Relaxed structures: WMoS2Se2

The amount of As in strained WMoS2Se2 was varied, by putting it in place of one S atom in cells of 24 and 12 atoms. In each cell the atoms and the lattice normal to the strained plane relaxed.

WMoS2Se2 (P-6m2), under +1.5% of biaxial strain in the (0001) plane (on the ordered crystal's own axes), relaxed in PBE+D3(BJ) (VASP):
{"group": "P-6m2", "cell": {"a": 3.262, "c": 12.348}, "sites": [["Mo", "1f", "2/3", "1/3", 0.5], ["S", "2h", "1/3", "2/3", 0.3762], ["Se", "2i", "2/3", "1/3", 0.1371], ["W", "1c", "1/3", "2/3", 0]]}

As substituting for S in WMoS2Se2 (P-6m2), under +1.5% of biaxial strain in the (0001) plane (on the ordered crystal's own axes), 12.5% As, relaxed in PBE+D3(BJ) (VASP):
{"group": "P3m1", "cell": {"a": 6.524, "c": 12.21}, "sites": [["As", "1a", 0, 0, 0.6375], ["Mo", "1c", "2/3", "1/3", 0.5011], ["Mo", "3d", 0.1684, 0.3369, 0.4995], ["S", "1a", 0, 0, 0.3777], ["S", "3d", 0.0011, 0.5005, 0.6242], ["S", "3d", 0.5018, 0.0035, 0.375], ["Se", "1c", "2/3", "1/3", 0.1372], ["Se", "1c", "2/3", "1/3", 0.8605], ["Se", "3d", 0.1659, 0.3319, 0.8606], ["Se", "3d", 0.1668, 0.3337, 0.1377], ["W", "1a", 0, 0, 0.9993], ["W", "3d", 0.0002, 0.5001, 0.9986]]}

As substituting for S in WMoS2Se2 (P-6m2), under +1.5% of biaxial strain in the (0001) plane (on the ordered crystal's own axes), 25% As, spin-polarized, relaxed in PBE+D3(BJ) (VASP):
12
Lattice="-1.6311 2.8251 0 -1.6311 -2.8251 0 0 0 24.5869" pbc="T T T"
W -1.631 -0.942 0.031
Se -1.631 0.942 1.721
S -1.631 -0.942 4.564
Mo -1.631 0.942 6.049
As -1.631 -0.942 7.811
Se -1.631 0.942 10.571
W -1.631 -0.942 12.267
Se -1.631 0.942 13.962
S -1.631 -0.942 16.914
Mo -1.631 0.942 18.443
S -1.631 -0.942 19.972
Se -1.631 0.942 22.923
